Relaxed structures: LaYO3

In LaYO3, every Y atom was replaced by Sc or Lu. Each began in the structure of LaYO3, and the atoms and the lattice relaxed within its symmetry.

LaScO3 (P3m1), held on the lattice of LaYO3, relaxed in LDA (GPAW):
{"group": "P3m1", "cell": {"a": 3.753, "c": 5.83}, "sites": [["La", "1b", "1/3", "2/3", 0.7919], ["O", "1a", 0, 0, 0.6194], ["O", "1b", "1/3", "2/3", 0.3109], ["O", "1c", "2/3", "1/3", 0.9911], ["Sc", "1a", 0, 0, 0.2867]]}
